Relaxed structures: Mg2Ga3AlO8

The amount of F in Mg2Ga3AlO8 was varied, by putting it in place of one O atom (site 6 of 6) in cells of 28 and 14 atoms. In each cell the atoms and the lattice relaxed.

F substituting for O (site 6 of 6) in Mg2Ga3AlO8 (Cm), 6.25% F, spin-polarized, relaxed in PBE (VASP):
28
Lattice="-3.4811 0 4.874 0 -5.9879 0 6.8751 0 4.7899" pbc="T T T"
Al -0.013 -2.994 0.064
O -0.708 -4.355 1.226
O -0.708 -1.633 1.226
O 1.559 -2.994 1.262
F 1.77 0 1.278
Ga 0.789 -4.392 2.506
Ga 0.789 -1.596 2.506
O 2.481 -4.598 3.612
O -0.026 -2.994 3.552
O 2.481 -1.39 3.612
O 0.229 0 3.562
Ga -1.825 0 4.035
Ga 3.371 -2.994 4.235
Al 1.724 0 4.89
Mg 5.214 0 5.391
Mg -0.006 -2.994 5.508
O 0.954 -4.648 6.014
O 0.954 -1.34 6.014
O 3.283 0 6.017
O 3.347 -2.994 6.133
Ga 2.506 -4.515 7.228
Mg 5.117 -2.994 7.204
Ga 2.506 -1.472 7.228
Mg 0.024 0 7.287
O 1.756 0 8.306
O 4.102 -4.317 8.454
O 1.746 -2.994 8.491
O 4.102 -1.67 8.454

F substituting for O (site 6 of 6) in Mg2Ga3AlO8 (Cm), 12.5% F, relaxed in PBE (VASP):
14
Lattice="5.2594 -3.0374 -0.0796 5.2594 3.0374 -0.0796 1.6892 -3.0374 4.8189" pbc="T T T"
Al 5.284 0 -0.018
Mg 8.799 0 0.547
F 7.037 -3.037 1.14
O 4.533 -1.363 1.142
O 4.533 1.363 1.142
O 6.83 0 1.171
Ga 11.283 -1.611 2.35
Ga 6.024 -1.426 2.429
Mg 3.495 0 2.372
O 7.68 -4.375 3.493
O 5.438 -3.037 3.486
O 7.68 -1.7 3.493
O 5.223 0 3.479
Ga 3.402 -3.037 3.943
